Relaxed structures: TiSe2

Hydrostatic pressure was applied to TiSe2. The atoms and the lattice relaxed at each pressure.

TiSe2 (P-3m1), at 1.5 GPa, relaxed in r2SCAN+D3(BJ) (VASP):
{"group": "P-3m1", "cell": {"a": 3.513, "c": 5.875}, "sites": [["Se", "2d", "1/3", "2/3", 0.2591], ["Ti", "1a", 0, 0, 0]]}

TiSe2 (P-3m1), at 1.5 GPa, relaxed in rev-vdW-DF2 (VASP):
{"group": "P-3m1", "cell": {"a": 3.493, "c": 5.864}, "sites": [["Se", "2d", "1/3", "2/3", 0.2645], ["Ti", "1a", 0, 0, 0]]}

TiSe2 (P-3m1), at 1.5 GPa, relaxed in optB88-vdW (CP2K):
{"group": "P-3m1", "cell": {"a": 3.543, "c": 5.982}, "sites": [["Se", "2d", "1/3", "2/3", 0.2583], ["Ti", "1a", 0, 0, 0]]}

TiSe2 (P-3m1), at 3 GPa, relaxed in r2SCAN+D3(BJ) (VASP):
{"group": "P-3m1", "cell": {"a": 3.49, "c": 5.783}, "sites": [["Se", "2d", "1/3", "2/3", 0.2635], ["Ti", "1a", 0, 0, 0]]}

TiSe2 (P-3m1), at 3 GPa, relaxed in rev-vdW-DF2 (VASP):
{"group": "P-3m1", "cell": {"a": 3.468, "c": 5.785}, "sites": [["Se", "2d", "1/3", "2/3", 0.2687], ["Ti", "1a", 0, 0, 0]]}

TiSe2 (P-3m1), at 3 GPa, relaxed in optB88-vdW (CP2K):
{"group": "P-3m1", "cell": {"a": 3.519, "c": 5.88}, "sites": [["Se", "2d", "1/3", "2/3", 0.263], ["Ti", "1a", 0, 0, 0]]}

TiSe2 (P-3m1), at 6 GPa, relaxed in r2SCAN+D3(BJ) (VASP):
{"group": "P-3m1", "cell": {"a": 3.449, "c": 5.659}, "sites": [["Se", "2d", "1/3", "2/3", 0.2699], ["Ti", "1a", 0, 0, 0]]}

TiSe2 (P-3m1), at 6 GPa, relaxed in rev-vdW-DF2 (VASP):
{"group": "P-3m1", "cell": {"a": 3.423, "c": 5.677}, "sites": [["Se", "2d", "1/3", "2/3", 0.2748], ["Ti", "1a", 0, 0, 0]]}

TiSe2 (P-3m1), at 6 GPa, relaxed in LDA (GPAW):
{"group": "P-3m1", "cell": {"a": 3.353, "c": 5.561}, "sites": [["Se", "2d", "1/3", "2/3", 0.279], ["Ti", "1a", 0, 0, 0]]}

TiSe2 (P-3m1), at 6 GPa, relaxed in optB88-vdW (CP2K):
{"group": "P-3m1", "cell": {"a": 3.474, "c": 5.75}, "sites": [["Se", "2d", "1/3", "2/3", 0.2697], ["Ti", "1a", 0, 0, 0]]}
